Co3Pt5GeSi7 (Pm)

The starting structure is that of PtSi (Pnma), with 3/8 of the Pt replaced by Co and 1/8 of the Si replaced by Ge in one ordered arrangement.

Structure relaxed by r2SCAN in the program VASP. Relaxed separately: PBEsol (VASP) and the machine-learned potential MACE-MPA-0.

Computing times, on virtual CPUs of a shared Intel Xeon server
Method | k-points | One run
r2SCAN (VASP) | 4×9×4 | 3.6 min on 12 CPUs
PBEsol (VASP) | 4×9×4 | 3 min on 4 CPUs
TPSS (VASP) | 4×9×4 | 5.4 min on 8 CPUs
MACE-MPA-0 | n/a | under 1 s on 1 CPU
One run is the wall time to compute the 16-atom cell from scratch, at fixed geometry with those k-points, plus any analysis of its bands, orbitals and charges, which differs between methods.

The properties listed below are for a state with no moment on Co. The density of states is a broadened average over interpolated bands, and can be 20% or more from the value at the Fermi level itself.

The crystal is monoclinic (Pm). Its primitive cell in extended XYZ format, in Å:
16
Lattice="7.9694 0 -0.2023 0 3.5024 0 -0.6273 0 7.9768" pbc="T T T"
Si 2.029 0 2.946
Si 5.172 1.751 4.898
Si 6.997 0 2.252
Si 0.515 1.751 5.633
Si 1.506 1.751 0.921
Si 2.462 0 6.305
Si 4.821 1.751 1.382
Co 0.563 1.751 3.168
Co 0.256 0 7.155
Co 4.165 1.751 7.043
Ge 5.765 0 6.873
Pt 6.897 0 4.585
Pt 7.135 1.751 0.622
Pt 3.148 0 0.654
Pt 4.518 0 3.072
Pt 2.787 1.751 4.686

Property | Method and value
Formation energy (eV/atom) | r2SCAN gives −0.577, PBEsol gives −0.679, MACE-MPA-0 gives −0.599
Bulk modulus (GPa) | MACE-MPA-0 gives 183
Density of states within 0.4 eV of E_F (states/eV per atom) | r2SCAN gives 0.23, PBEsol gives 0.25

At 0 K, MACE-MPA-0 finds no imaginary vibration in a supercell of 32 atoms.